Relaxed structures: Ti3CuGa3

One point defect at a time was put into Ti3CuGa3: Ti vacancy (next to 3 Cu, 6 Ga and 4 Ti); Ga vacancy (next to 4 Ga and 7 Ti); Ti-on-Ga antisite (next to 1 Cu, 3 Ga and 7 Ti). The perfect cell has 42 atoms. Its lattice was held, and the atoms relaxed.

A neutral Ti vacancy (next to 3 Cu, 6 Ga and 4 Ti) in Ti3CuGa3 (C2/m), 42-atom cell, relaxed in r2SCAN:
41
Lattice="5.147 -4.6706 0 -5.147 -4.6706 0 4.244 0 -13.3887" pbc="T T T"
Ga 5.386 -7.974 -13.069
Ga 5.386 -1.367 -13.069
Ga 5.654 -4.671 -12.983
Cu 6.605 -6.498 -11.633
Cu 1.59 -4.671 -11.597
Cu 6.605 -2.843 -11.633
Ti 3.851 -6.21 -11.549
Ti 3.851 -3.132 -11.549
Ga 2.949 -7.985 -9.801
Ti 5.581 -4.671 -9.809
Ga 2.949 -1.357 -9.801
Ti 0.473 -6.251 -9.657
Ti 0.473 -3.091 -9.657
Ga 2.913 -4.671 -9.626
Ga 1.389 -7.836 -7.721
Ti 3.859 -6.29 -7.744
Ga 1.377 -4.671 -7.691
Ti 3.859 -3.051 -7.744
Ga 1.389 -1.505 -7.721
Ti -1.294 -4.671 -7.637
Ga 2.905 -7.753 -5.693
Ti 0.415 -6.221 -5.737
Ga 2.936 -4.671 -5.714
Ti 5.576 -4.671 -5.707
Ti 0.415 -3.12 -5.737
Ga 2.905 -1.588 -5.693
Ga 1.341 -7.756 -3.748
Ti -1.323 -4.671 -3.682
Ga 1.36 -4.671 -3.72
Ga 1.341 -1.585 -3.748
Ti 3.778 -6.235 -3.611
Ti 3.778 -3.107 -3.611
Ti 5.472 -4.671 -1.899
Ti 0.422 -6.253 -1.785
Cu -2.46 -6.089 -1.766
Cu -2.46 -3.252 -1.766
Ti 0.422 -3.089 -1.785
Cu 2.713 -4.671 -1.713
Ga -1.385 -7.707 -0.273
Ga -1.201 -4.671 -0.264
Ga -1.385 -1.635 -0.273

A neutral Ti vacancy (next to 3 Cu, 6 Ga and 4 Ti) in Ti3CuGa3 (C2/m), 42-atom cell, relaxed in PBEsol:
41
Lattice="5.1217 -4.6206 0.0009 -5.1217 -4.6206 -0.0009 4.221 0 -13.3537" pbc="T T T"
Ga 5.379 -7.865 -13.055
Ga 5.379 -1.376 -13.055
Ga 5.609 -4.621 -12.967
Cu 6.575 -6.415 -11.585
Cu 1.567 -4.621 -11.558
Cu 6.575 -2.826 -11.585
Ti 3.839 -6.141 -11.515
Ti 3.839 -3.1 -11.515
Ga 2.938 -7.894 -9.763
Ti 5.544 -4.621 -9.779
Ga 2.938 -1.347 -9.763
Ti 0.465 -6.186 -9.621
Ga 2.895 -4.621 -9.599
Ti 0.465 -3.055 -9.621
Ga 1.382 -7.758 -7.701
Ti 3.845 -6.222 -7.721
Ga 1.371 -4.621 -7.668
Ti 3.845 -3.019 -7.721
Ga 1.382 -1.483 -7.701
Ti -1.277 -4.621 -7.614
Ga 2.891 -7.672 -5.678
Ti 0.407 -6.16 -5.729
Ga 2.923 -4.621 -5.702
Ti 5.543 -4.621 -5.689
Ti 0.407 -3.082 -5.729
Ga 2.891 -1.569 -5.678
Ga 1.332 -7.671 -3.741
Ti -1.318 -4.621 -3.67
Ga 1.347 -4.621 -3.722
Ga 1.332 -1.57 -3.741
Ti 3.768 -6.164 -3.614
Ti 3.768 -3.077 -3.614
Ti 5.44 -4.621 -1.897
Ti 0.397 -6.178 -1.792
Cu -2.448 -6.059 -1.769
Cu -2.448 -3.182 -1.769
Ti 0.397 -3.063 -1.792
Cu 2.692 -4.621 -1.722
Ga -1.225 -4.621 -0.257
Ga -1.366 -7.647 -0.249
Ga -1.366 -1.594 -0.249

A neutral Ga vacancy (next to 4 Ga and 7 Ti) in Ti3CuGa3 (C2/m), 42-atom cell, relaxed in r2SCAN:
41
Lattice="5.147 -4.6706 0 -5.147 -4.6706 0 4.244 0 -13.3887" pbc="T T T"
Ga 5.56 -7.709 -13.059
Ga 5.459 -4.671 -13.135
Ga 5.56 -1.632 -13.059
Cu 6.68 -6.097 -11.605
Cu 1.521 -4.671 -11.63
Cu 6.68 -3.244 -11.605
Ti 3.804 -6.192 -11.517
Ti -1.241 -4.671 -11.532
Ti 3.804 -3.149 -11.517
Ti 0.458 -6.267 -9.755
Ti 0.458 -3.074 -9.755
Ti 5.488 -4.671 -9.716
Ga 2.89 -7.807 -9.628
Ga 2.89 -1.534 -9.628
Ga 2.738 -4.671 -9.509
Ga 1.361 -7.827 -7.685
Ti 3.875 -6.29 -7.679
Ti -1.111 -4.671 -7.7
Ti 3.875 -3.051 -7.679
Ga 1.361 -1.514 -7.685
Ti 0.449 -6.195 -5.769
Ga 2.796 -4.671 -5.829
Ti 0.449 -3.146 -5.769
Ga 2.931 -7.82 -5.71
Ti 5.491 -4.671 -5.674
Ga 2.931 -1.522 -5.71
Ga 1.369 -7.746 -3.758
Ga 1.354 -4.671 -3.757
Ga 1.369 -1.595 -3.758
Ti 3.818 -6.188 -3.702
Ti 3.818 -3.154 -3.702
Ti -1.378 -4.671 -3.583
Cu -2.433 -6.372 -1.754
Ti 0.358 -6.226 -1.842
Cu 2.713 -4.671 -1.776
Ti 5.6 -4.671 -1.843
Ti 0.358 -3.115 -1.842
Cu -2.433 -2.97 -1.754
Ga -1.252 -7.844 -0.254
Ga -1.388 -4.671 -0.347
Ga -1.252 -1.497 -0.254

A neutral Ga vacancy (next to 4 Ga and 7 Ti) in Ti3CuGa3 (C2/m), 42-atom cell, relaxed in PBEsol:
41
Lattice="5.1217 -4.6206 0.0009 -5.1217 -4.6206 -0.0009 4.221 0 -13.3537" pbc="T T T"
Ga 5.436 -4.621 -13.114
Ga 5.53 -7.628 -13.036
Ga 5.53 -1.613 -13.036
Cu 6.644 -6.033 -11.562
Cu 1.517 -4.621 -11.585
Cu 6.644 -3.208 -11.562
Ti 3.795 -6.123 -11.476
Ti -1.227 -4.621 -11.497
Ti 3.795 -3.118 -11.476
Ti 0.45 -6.198 -9.717
Ti 5.448 -4.621 -9.678
Ti 0.45 -3.044 -9.717
Ga 2.88 -7.727 -9.599
Ga 2.88 -1.514 -9.599
Ga 2.721 -4.621 -9.465
Ga 1.357 -7.744 -7.664
Ti 3.863 -6.226 -7.655
Ti -1.084 -4.621 -7.684
Ti 3.863 -3.015 -7.655
Ga 1.357 -1.498 -7.664
Ti 0.44 -6.136 -5.757
Ga 2.769 -4.621 -5.831
Ti 0.44 -3.105 -5.757
Ga 2.919 -7.747 -5.697
Ti 5.447 -4.621 -5.665
Ga 2.919 -1.494 -5.697
Ga 1.357 -7.669 -3.754
Ga 1.344 -4.621 -3.756
Ga 1.357 -1.572 -3.754
Ti 3.803 -6.122 -3.71
Ti 3.803 -3.119 -3.71
Ti -1.363 -4.621 -3.572
Cu -2.425 -6.311 -1.761
Ti 0.345 -6.16 -1.846
Cu 2.701 -4.621 -1.784
Ti 5.561 -4.621 -1.841
Ti 0.345 -3.082 -1.846
Cu -2.425 -2.931 -1.761
Ga -1.382 -4.621 -0.338
Ga -1.25 -7.758 -0.239
Ga -1.25 -1.483 -0.239

A neutral Ti-on-Ga antisite (next to 1 Cu, 3 Ga and 7 Ti) in Ti3CuGa3 (C2/m), 42-atom cell, relaxed in r2SCAN:
42
Lattice="5.147 -4.6706 0 -5.147 -4.6706 0 4.244 0 -13.3887" pbc="T T T"
Ga 5.446 -7.927 -13.157
Ga 5.446 -1.415 -13.157
Ga 5.811 -4.671 -12.978
Cu 6.717 -6.553 -11.655
Ti 3.968 -6.203 -11.668
Ti 3.968 -3.138 -11.668
Cu 6.717 -2.788 -11.655
Cu 1.528 -4.671 -11.579
Ti -1.409 -4.671 -11.466
Ti 5.813 -4.671 -9.959
Ga 2.878 -7.594 -9.652
Ti 0.363 -6.274 -9.661
Ti 3.072 -4.671 -9.661
Ti 0.363 -3.068 -9.661
Ga 2.878 -1.747 -9.652
Ti -1.344 -4.671 -7.772
Ga 1.316 -7.913 -7.69
Ga 1.365 -4.671 -7.71
Ga 1.316 -1.429 -7.69
Ti 3.818 -6.216 -7.585
Ti 3.818 -3.126 -7.585
Ga 2.875 -7.838 -5.69
Ti 0.386 -6.245 -5.741
Ga 2.844 -4.671 -5.654
Ti 0.386 -3.096 -5.741
Ga 2.875 -1.504 -5.69
Ti 5.499 -4.671 -5.571
Ga 1.338 -7.713 -3.729
Ga 1.319 -4.671 -3.728
Ga 1.338 -1.628 -3.729
Ti 3.781 -6.252 -3.639
Ti -1.355 -4.671 -3.644
Ti 3.781 -3.089 -3.639
Ti 5.489 -4.671 -1.918
Cu -2.458 -6.154 -1.765
Ti 0.413 -6.199 -1.78
Cu 2.722 -4.671 -1.767
Cu -2.458 -3.187 -1.765
Ti 0.413 -3.142 -1.78
Ga -1.321 -7.74 -0.327
Ga -1.268 -4.671 -0.28
Ga -1.321 -1.601 -0.327

A neutral Ti-on-Ga antisite (next to 1 Cu, 3 Ga and 7 Ti) in Ti3CuGa3 (C2/m), 42-atom cell, relaxed in PBEsol:
42
Lattice="5.1217 -4.6206 0.0009 -5.1217 -4.6206 -0.0009 4.221 0 -13.3537" pbc="T T T"
Ga 5.424 -7.839 -13.13
Ga 5.424 -1.402 -13.13
Ga 5.768 -4.621 -12.949
Cu 6.685 -6.488 -11.612
Ti 3.951 -6.132 -11.625
Ti 3.951 -3.109 -11.625
Cu 6.685 -2.753 -11.612
Cu 1.523 -4.621 -11.53
Ti -1.392 -4.621 -11.432
Ti 5.793 -4.621 -9.935
Ga 2.866 -7.513 -9.623
Ti 0.353 -6.208 -9.629
Ti 3.089 -4.621 -9.621
Ti 0.353 -3.033 -9.629
Ga 2.866 -1.729 -9.623
Ti -1.33 -4.621 -7.752
Ga 1.311 -7.825 -7.672
Ga 1.361 -4.621 -7.699
Ga 1.311 -1.417 -7.672
Ti 3.806 -6.153 -7.565
Ti 3.806 -3.088 -7.565
Ga 2.859 -7.755 -5.675
Ti 0.375 -6.178 -5.735
Ti 0.375 -3.064 -5.735
Ga 2.859 -1.486 -5.675
Ga 2.827 -4.621 -5.645
Ti 5.46 -4.621 -5.564
Ga 1.323 -7.63 -3.725
Ga 1.305 -4.621 -3.726
Ga 1.323 -1.611 -3.725
Ti 3.765 -6.182 -3.636
Ti -1.347 -4.621 -3.638
Ti 3.765 -3.059 -3.636
Ti 5.451 -4.621 -1.916
Cu -2.449 -6.096 -1.77
Ti 0.397 -6.132 -1.782
Cu 2.7 -4.621 -1.768
Cu -2.449 -3.145 -1.77
Ti 0.397 -3.109 -1.782
Ga -1.315 -7.658 -0.312
Ga -1.269 -4.621 -0.267
Ga -1.315 -1.583 -0.312
